Relaxed structures: Sn4Pt4SbS15

A second Sb atom was put on S sites at different distances from the first, in Sb-doped SnPtS4. All runs used one cell of 24 atoms, in which the atoms and the lattice relaxed.

Sn4Pt4SbS15 (P3m1), relaxed in r2SCAN+D3(BJ) (VASP):
{"group": "P3m1", "cell": {"a": 7.3, "c": 10.763}, "sites": [["Pt", "1c", "2/3", "1/3", 0.4971], ["Pt", "3d", 0.1711, 0.3422, 0.4985], ["S", "1a", 0, 0, 0.8663], ["S", "1b", "1/3", "2/3", 0.1381], ["S", "1b", "1/3", "2/3", 0.6324], ["S", "3d", 0.0044, 0.5022, 0.392], ["S", "3d", 0.3293, 0.1646, 0.6026], ["S", "3d", 0.3313, 0.1656, 0.1403], ["S", "3d", 0.5002, 0.0004, 0.866], ["Sb", "1a", 0, 0, 0.3618], ["Sn", "1c", "2/3", "1/3", 0.0013], ["Sn", "3d", 0.167, 0.334, 0.0015]]}

Sn4Pt4SbS15 (P3m1), relaxed in PBE+D3(BJ) (VASP):
{"group": "P3m1", "cell": {"a": 7.342, "c": 10.282}, "sites": [["Pt", "1c", "2/3", "1/3", 0.4983], ["Pt", "3d", 0.1712, 0.3424, 0.5004], ["S", "1a", 0, 0, 0.8579], ["S", "1b", "1/3", "2/3", 0.1444], ["S", "1b", "1/3", "2/3", 0.6385], ["S", "3d", 0.0001, 0.5001, 0.8569], ["S", "3d", 0.0045, 0.5023, 0.3898], ["S", "3d", 0.3293, 0.1646, 0.6073], ["S", "3d", 0.3301, 0.165, 0.1475], ["Sb", "1a", 0, 0, 0.3558], ["Sn", "1c", "2/3", "1/3", 0.9989], ["Sn", "3d", 0.1672, 0.3343, 0.0001]]}

Sn2Pt2SbS7 (Cm), close pair, relaxed in r2SCAN+D3(BJ) (VASP):
{"group": "Cm", "cell": {"a": 12.754, "b": 7.341, "c": 10.874, "beta": 90.89}, "sites": [["Pt", "2a", 0.0014, 0.5, 0.5004], ["Pt", "2a", 0.4969, 0.5, 0.502], ["Pt", "4b", 0.2537, 0.2561, 0.4968], ["S", "2a", 0.1616, 0, 0.1383], ["S", "2a", 0.1718, 0.5, 0.6037], ["S", "2a", 0.1741, 0.5, 0.1373], ["S", "2a", 0.3318, 0.5, 0.8685], ["S", "2a", 0.332, 0, 0.3943], ["S", "2a", 0.3402, 0.5, 0.3716], ["S", "4b", 0.0735, 0.2547, 0.8688], ["S", "4b", 0.0842, 0.2482, 0.3964], ["S", "4b", 0.416, 0.2463, 0.1387], ["S", "4b", 0.4172, 0.2522, 0.604], ["Sb", "2a", 0.1748, 0, 0.6319], ["Sb", "2a", 0.3301, 0, 0.826], ["Sn", "2a", 0.0058, 0.5, 0.0158], ["Sn", "2a", 0.4959, 0.5, 0.0045], ["Sn", "4b", 0.2473, 0.2468, 0.9982]]}

Sn2Pt2SbS7 (Cm), close pair, relaxed in PBE+D3(BJ) (VASP):
{"group": "Cm", "cell": {"a": 12.784, "b": 7.41, "c": 10.282, "beta": 90.79}, "sites": [["Pt", "2a", 0.4933, 0, 0.5004], ["Pt", "2a", 0.4972, 0.5, 0.5014], ["Pt", "4b", 0.2487, 0.2437, 0.5037], ["S", "2a", 0.1628, 0.5, 0.8519], ["S", "2a", 0.1653, 0, 0.3927], ["S", "2a", 0.1731, 0, 0.8553], ["S", "2a", 0.3287, 0.5, 0.6098], ["S", "2a", 0.3372, 0, 0.6357], ["S", "2a", 0.3373, 0, 0.1404], ["S", "4b", 0.0822, 0.2524, 0.1439], ["S", "4b", 0.0829, 0.2519, 0.6089], ["S", "4b", 0.4111, 0.2487, 0.3929], ["S", "4b", 0.4183, 0.2481, 0.8494], ["Sb", "2a", 0.1644, 0.5, 0.3566], ["Sb", "2a", 0.3435, 0.5, 0.1795], ["Sn", "2a", 0.0003, 0.5, 0.9969], ["Sn", "2a", 0.0056, 0, 0.9835], ["Sn", "4b", 0.2525, 0.2529, 0.9992]]}

Sn2Pt2SbS7 (Pm), middle pair, relaxed in r2SCAN+D3(BJ) (VASP):
{"group": "Pm", "cell": {"a": 6.425, "b": 3.701, "c": 10.496, "beta": 90.6}, "sites": [["Pt", "1a", 0.0076, 0, 0.5017], ["Pt", "1b", 0.4881, 0.5, 0.5001], ["S", "1a", 0.3354, 0, 0.8584], ["S", "1a", 0.339, 0, 0.374], ["S", "1a", 0.6697, 0, 0.1351], ["S", "1b", 0.1678, 0.5, 0.1358], ["S", "1b", 0.1715, 0.5, 0.6051], ["S", "1b", 0.8264, 0.5, 0.4009], ["S", "1b", 0.8276, 0.5, 0.8549], ["Sb", "1a", 0.6665, 0, 0.6358], ["Sn", "1a", 0.0012, 0, 0.9986], ["Sn", "1b", 0.4993, 0.5, 0.9996]]}

Sn2Pt2SbS7 (Pm), middle pair, relaxed in PBE+D3(BJ) (VASP):
{"group": "Pm", "cell": {"a": 6.469, "b": 3.711, "c": 10.071, "beta": 90.05}, "sites": [["Pt", "1a", 0.0077, 0, 0.4987], ["Pt", "1b", 0.4883, 0.5, 0.495], ["S", "1a", 0.3384, 0, 0.8527], ["S", "1a", 0.3388, 0, 0.3665], ["S", "1a", 0.6676, 0, 0.1455], ["S", "1b", 0.1672, 0.5, 0.1461], ["S", "1b", 0.1709, 0.5, 0.6051], ["S", "1b", 0.8282, 0.5, 0.3956], ["S", "1b", 0.8285, 0.5, 0.849], ["Sb", "1a", 0.664, 0, 0.6406], ["Sn", "1a", 0.0011, 0, 0.0024], ["Sn", "1b", 0.4993, 0.5, 0.0027]]}

Sn2Pt2SbS7 (P3m1), far pair, relaxed in r2SCAN+D3(BJ) (VASP):
{"group": "P3m1", "cell": {"a": 7.397, "c": 10.476}, "sites": [["Pt", "1a", 0, 0, 0.4921], ["Pt", "3d", 0.5044, 0.0088, 0.4947], ["S", "1b", "1/3", "2/3", 0.8687], ["S", "1c", "2/3", "1/3", 0.6292], ["S", "3d", 0.1667, 0.3335, 0.1459], ["S", "3d", 0.1691, 0.3383, 0.5985], ["S", "3d", 0.3269, 0.1635, 0.8618], ["S", "3d", 0.3423, 0.1712, 0.3878], ["Sb", "1b", "1/3", "2/3", 0.3541], ["Sb", "1c", "2/3", "1/3", 0.1805], ["Sn", "1a", 0, 0, 0.0011], ["Sn", "3d", 0.5004, 0.0008, 0.0027]]}

Sn2Pt2SbS7 (P3m1), far pair, relaxed in PBE+D3(BJ) (VASP):
{"group": "P3m1", "cell": {"a": 7.426, "c": 10.114}, "sites": [["Pt", "1a", 0, 0, 0.4954], ["Pt", "3d", 0.5042, 0.0084, 0.4991], ["S", "1b", "1/3", "2/3", 0.8588], ["S", "1c", "2/3", "1/3", 0.6371], ["S", "3d", 0.1677, 0.3353, 0.1503], ["S", "3d", 0.1689, 0.3379, 0.6044], ["S", "3d", 0.3263, 0.1631, 0.8513], ["S", "3d", 0.3422, 0.1711, 0.3885], ["Sb", "1b", "1/3", "2/3", 0.3505], ["Sb", "1c", "2/3", "1/3", 0.1846], ["Sn", "1a", 0, 0, 0.9983], ["Sn", "3d", 0.5007, 0.0014, 0.9981]]}
